Relaxed structures: MgZnW2O8

A uniaxial stress strained MgZnW2O8 along [001]. Positive strain is tensile. Indices refer to the conventional cell of the ordered crystal (P2). The atoms and the rest of the lattice relaxed, so that the only stress is the imposed one.

MgZnW2O8 (P2), -2.4% uniaxial strain along [001], relaxed in PBEsol (VASP):
{"group": "P2", "cell": {"a": 4.722, "b": 5.742, "c": 4.812, "beta": 90.23}, "sites": [["Mg", "1c", 0.5, 0.3295, 0], ["O", "2e", 0.216, 0.1033, 0.1809], ["O", "2e", 0.2174, 0.8948, 0.6808], ["O", "2e", 0.2566, 0.3764, 0.6536], ["O", "2e", 0.2575, 0.621, 0.1517], ["W", "1a", 0, 0.817, 0], ["W", "1b", 0, 0.1831, 0.5], ["Zn", "1d", 0.5, 0.6796, 0.5]]}

MgZnW2O8 (P2), -1.2% uniaxial strain along [001], relaxed in PBEsol (VASP):
{"group": "P2", "cell": {"a": 4.702, "b": 5.719, "c": 4.871, "beta": 90.37}, "sites": [["Mg", "1c", 0.5, 0.3306, 0], ["O", "2e", 0.2159, 0.1045, 0.1824], ["O", "2e", 0.2174, 0.8936, 0.6821], ["O", "2e", 0.2573, 0.3761, 0.6528], ["O", "2e", 0.2579, 0.6214, 0.1507], ["W", "1a", 0, 0.8186, 0], ["W", "1b", 0, 0.1817, 0.5], ["Zn", "1d", 0.5, 0.6779, 0.5]]}

MgZnW2O8 (P2), +1.2% uniaxial strain along [001], relaxed in PBEsol (VASP):
{"group": "P2", "cell": {"a": 4.665, "b": 5.678, "c": 4.989, "beta": 90.61}, "sites": [["Mg", "1c", 0.5, 0.3328, 0], ["O", "2e", 0.2155, 0.107, 0.1851], ["O", "2e", 0.2174, 0.8911, 0.6845], ["O", "2e", 0.2585, 0.3752, 0.651], ["O", "2e", 0.2587, 0.6225, 0.1483], ["W", "1a", 0, 0.8218, 0], ["W", "1b", 0, 0.1787, 0.5], ["Zn", "1d", 0.5, 0.675, 0.5]]}

MgZnW2O8 (P2), +2.4% uniaxial strain along [001], relaxed in PBEsol (VASP):
{"group": "P2", "cell": {"a": 4.647, "b": 5.658, "c": 5.048, "beta": 90.71}, "sites": [["Mg", "1c", 0.5, 0.3338, 0], ["O", "2e", 0.2153, 0.1083, 0.1863], ["O", "2e", 0.2174, 0.8898, 0.6855], ["O", "2e", 0.2591, 0.6231, 0.1469], ["O", "2e", 0.2592, 0.3748, 0.6498], ["W", "1a", 0, 0.8235, 0], ["W", "1b", 0, 0.1771, 0.5], ["Zn", "1d", 0.5, 0.6736, 0.5]]}

MgZnW2O8 (P2), +2.4% uniaxial strain along [001], other dimensions held, relaxed in PBEsol (VASP):
{"group": "P2", "cell": {"a": 4.683, "b": 5.698, "c": 5.048, "beta": 90.51}, "sites": [["Mg", "1c", 0.5, 0.3336, 0], ["O", "2e", 0.2136, 0.1079, 0.1858], ["O", "2e", 0.216, 0.8898, 0.685], ["O", "2e", 0.2584, 0.6246, 0.1461], ["O", "2e", 0.2584, 0.3732, 0.6487], ["W", "1a", 0, 0.8232, 0], ["W", "1b", 0, 0.1773, 0.5], ["Zn", "1d", 0.5, 0.6748, 0.5]]}
